Relaxed structures: PbLa2TiO6

In PbLa2TiO6, one Ti atom in 4 was replaced by Sb or Bi. All runs used one cell of 40 atoms, in which the atoms and the lattice relaxed.

Sb substituting for Ti in PbLa2TiO6 (R-3), 1 in 4, spin-polarized, relaxed in PBE (Quantum ESPRESSO):
{"group": "R-3", "cell": {"a": 12.362, "c": 14.153}, "sites": [["La", "6c", 0, 0, 0.2385], ["La", "18f", 0.0053, 0.5075, 0.2262], ["O", "18f", 0.0034, 0.1334, 0.9148], ["O", "18f", 0.0107, 0.6317, 0.9126], ["O", "18f", 0.0266, 0.2012, 0.2559], ["O", "18f", 0.0406, 0.8343, 0.421], ["Pb", "3b", 0, 0, 0.5], ["Pb", "9d", 0, 0.5, 0.5], ["Sb", "3a", 0, 0, 0], ["Ti", "9e", 0, 0.5, 0]]}

Bi substituting for Ti in PbLa2TiO6 (R-3), 1 in 4, spin-polarized, relaxed in PBE (Quantum ESPRESSO):
{"group": "R-3", "cell": {"a": 12.365, "c": 14.593}, "sites": [["Bi", "3a", 0, 0, 0], ["La", "6c", 0, 0, 0.2328], ["La", "18f", 0.0045, 0.5031, 0.2206], ["O", "18f", 0.0034, 0.6309, 0.9169], ["O", "18f", 0.0063, 0.1439, 0.9039], ["O", "18f", 0.0345, 0.207, 0.2511], ["O", "18f", 0.0397, 0.8409, 0.4166], ["Pb", "3b", 0, 0, 0.5], ["Pb", "9d", 0, 0.5, 0.5], ["Ti", "9e", 0, 0.5, 0]]}
